Relaxed structures: MnPd6Ni

In MnPd6Ni, one Ni atom in 4 was replaced by Fe, Co or Cu. All runs used one cell of 32 atoms, in which the atoms and the lattice relaxed.

MnPd6Ni (P4/mmm), spin-polarized, relaxed in r2SCAN:
{"group": "P4/mmm", "cell": {"a": 3.863, "c": 7.743}, "sites": [["Mn", "1a", 0, 0, 0], ["Ni", "1b", 0, 0, 0.5], ["Pd", "1c", 0.5, 0.5, 0], ["Pd", "1d", 0.5, 0.5, 0.5], ["Pd", "4i", 0, 0.5, 0.2555]]}

Fe substituting for Ni in MnPd6Ni (P4/mmm), 1 in 4, spin-polarized, relaxed in r2SCAN:
{"group": "I4/mmm", "cell": {"a": 7.743, "c": 15.494}, "sites": [["Fe", "2a", 0, 0, 0], ["Mn", "4d", 0, 0.5, 0.25], ["Mn", "4e", 0, 0, 0.2508], ["Ni", "2b", 0, 0, 0.5], ["Ni", "4c", 0, 0.5, 0], ["Pd", "8f", 0.25, 0.25, 0.25], ["Pd", "8h", 0.2497, 0.2497, 0.5], ["Pd", "16n", 0, 0.2486, 0.3771], ["Pd", "16n", 0, 0.2514, 0.122]]}

Fe substituting for Ni in MnPd6Ni (P4/mmm), 1 in 4, spin-polarized, relaxed in PBEsol:
{"group": "I4/mmm", "cell": {"a": 7.646, "c": 15.356}, "sites": [["Fe", "2a", 0, 0, 0], ["Mn", "4d", 0, 0.5, 0.25], ["Mn", "4e", 0, 0, 0.25], ["Ni", "2b", 0, 0, 0.5], ["Ni", "4c", 0, 0.5, 0], ["Pd", "8f", 0.25, 0.25, 0.25], ["Pd", "8h", 0.2498, 0.2498, 0.5], ["Pd", "16n", 0, 0.2497, 0.3767], ["Pd", "16n", 0, 0.2503, 0.1232]]}

Co substituting for Ni in MnPd6Ni (P4/mmm), 1 in 4, spin-polarized, relaxed in r2SCAN:
{"group": "I4/mmm", "cell": {"a": 7.722, "c": 15.529}, "sites": [["Co", "2a", 0, 0, 0], ["Mn", "4d", 0, 0.5, 0.25], ["Mn", "4e", 0, 0, 0.2489], ["Ni", "2b", 0, 0, 0.5], ["Ni", "4c", 0, 0.5, 0], ["Pd", "8f", 0.25, 0.25, 0.25], ["Pd", "8h", 0.249, 0.249, 0.5], ["Pd", "16n", 0, 0.2499, 0.1226], ["Pd", "16n", 0, 0.2504, 0.3774]]}

Co substituting for Ni in MnPd6Ni (P4/mmm), 1 in 4, spin-polarized, relaxed in PBEsol:
{"group": "I4/mmm", "cell": {"a": 7.638, "c": 15.355}, "sites": [["Co", "2a", 0, 0, 0], ["Mn", "4d", 0, 0.5, 0.25], ["Mn", "4e", 0, 0, 0.2501], ["Ni", "2b", 0, 0, 0.5], ["Ni", "4c", 0, 0.5, 0], ["Pd", "8f", 0.25, 0.25, 0.25], ["Pd", "8h", 0.2497, 0.2497, 0.5], ["Pd", "16n", 0, 0.2494, 0.123], ["Pd", "16n", 0, 0.2503, 0.3766]]}

Cu substituting for Ni in MnPd6Ni (P4/mmm), 1 in 4, spin-polarized, relaxed in r2SCAN:
{"group": "I4/mmm", "cell": {"a": 7.725, "c": 15.513}, "sites": [["Cu", "2a", 0, 0, 0], ["Mn", "4d", 0, 0.5, 0.25], ["Mn", "4e", 0, 0, 0.25], ["Ni", "2b", 0, 0, 0.5], ["Ni", "4c", 0, 0.5, 0], ["Pd", "8f", 0.25, 0.25, 0.25], ["Pd", "8h", 0.2469, 0.2469, 0.5], ["Pd", "16n", 0, 0.2502, 0.376], ["Pd", "16n", 0, 0.2506, 0.1219]]}

Cu substituting for Ni in MnPd6Ni (P4/mmm), 1 in 4, spin-polarized, relaxed in PBEsol:
{"group": "I4/mmm", "cell": {"a": 7.64, "c": 15.35}, "sites": [["Cu", "2a", 0, 0, 0], ["Mn", "4d", 0, 0.5, 0.25], ["Mn", "4e", 0, 0, 0.2497], ["Ni", "2b", 0, 0, 0.5], ["Ni", "4c", 0, 0.5, 0], ["Pd", "8f", 0.25, 0.25, 0.25], ["Pd", "8h", 0.2484, 0.2484, 0.5], ["Pd", "16n", 0, 0.2498, 0.3762], ["Pd", "16n", 0, 0.251, 0.1234]]}
